Relaxed structures: Ca3Ag2Al7

In Ca3Ag2Al7, a fraction x of the Ca atoms was replaced by La. Every composition used one cell of 12 atoms with 3 of these sites, and the atoms and the lattice relaxed.

Ca3Ag2Al7 (R-3m), relaxed in r2SCAN (VASP):
{"group": "R-3m", "cell": {"a": 5.606, "c": 26.682}, "sites": [["Ag", "6c", 0, 0, 0.3355], ["Al", "3b", 0, 0, 0.5], ["Al", "18h", 0.0054, 0.5027, 0.9182], ["Ca", "3a", 0, 0, 0], ["Ca", "6c", 0, 0, 0.1434]]}

Ca3Ag2Al7 (R-3m), relaxed in PBEsol (GPAW):
{"group": "R-3m", "cell": {"a": 5.588, "c": 26.526}, "sites": [["Ag", "6c", 0, 0, 0.3354], ["Al", "3b", 0, 0, 0.5], ["Al", "18h", 0.0055, 0.5028, 0.9183], ["Ca", "3a", 0, 0, 0], ["Ca", "6c", 0, 0, 0.1435]]}

Ca2LaAg2Al7 (R-3m), relaxed in PBEsol (GPAW):
{"group": "R-3m", "cell": {"a": 5.606, "c": 26.645}, "sites": [["Ag", "6c", 0, 0, 0.3358], ["Al", "3b", 0, 0, 0.5], ["Al", "18h", 0.0064, 0.5032, 0.9177], ["Ca", "6c", 0, 0, 0.1428], ["La", "3a", 0, 0, 0]]}

CaLa2Ag2Al7 (R3m), relaxed in PBEsol (GPAW):
{"group": "R3m", "cell": {"a": 5.639, "c": 26.734}, "sites": [["Ag", "3a", 0, 0, 0.3371], ["Ag", "3a", 0, 0, 0.665], ["Al", "3a", 0, 0, 0.4997], ["Al", "9b", 0.0066, 0.5033, 0.9188], ["Al", "9b", 0.1705, 0.3411, 0.4154], ["Ca", "3a", 0, 0, 0.1415], ["La", "3a", 0, 0, 0.8566], ["La", "3a", 0, 0, 0.9975]]}

La3Ag2Al7 (R-3m), relaxed in PBEsol (GPAW):
{"group": "R-3m", "cell": {"a": 5.669, "c": 26.756}, "sites": [["Ag", "6c", 0, 0, 0.3361], ["Al", "3b", 0, 0, 0.5], ["Al", "18h", 0.0075, 0.5038, 0.9188], ["La", "3a", 0, 0, 0], ["La", "6c", 0, 0, 0.1424]]}
